Relaxed structures: GaAs

Biaxial strain was applied to GaAs in the (001) plane. Positive strain is tensile. The atoms and the rest of the lattice relaxed, so that the only stress is the imposed one.

GaAs (F-43m), +1% biaxial strain in the (001) plane, relaxed in PBE (GPAW):
{"group": "I-4m2", "cell": {"a": 4.119, "c": 5.719}, "sites": [["As", "2a", 0, 0, 0], ["Ga", "2c", 0, 0.5, 0.25]]}

GaAs (F-43m), +2% biaxial strain in the (001) plane, relaxed in PBE (GPAW):
{"group": "I-4m2", "cell": {"a": 4.16, "c": 5.668}, "sites": [["As", "2a", 0, 0, 0], ["Ga", "2d", 0, 0.5, 0.75]]}

GaAs (F-43m), +2% biaxial strain in the (001) plane, other dimensions held, relaxed in PBE (GPAW):
{"group": "I-4m2", "cell": {"a": 4.16, "c": 5.768}, "sites": [["As", "2a", 0, 0, 0], ["Ga", "2d", 0, 0.5, 0.75]]}
